Relaxed structures: Fe3Se4

In Fe3Se4, the spins of the Fe atoms were started parallel, alternating in sign from one plane of Fe to the next, or absent. The atoms, the lattice and the sizes of the moments relaxed in each state.

Fe3Se4 (C2/m), spins alternating (010) planes, relaxed in PBEsol (VASP):
{"group": "C2/m", "cell": {"a": 11.505, "b": 3.491, "c": 5.938, "beta": 118.56}, "sites": [["Fe", "2a", 0, 0, 0], ["Fe", "4i", 0.2398, 0.5, 0.706], ["Se", "4i", 0.1108, 0, 0.4529], ["Se", "4i", 0.137, 0.5, 0.9805]]}
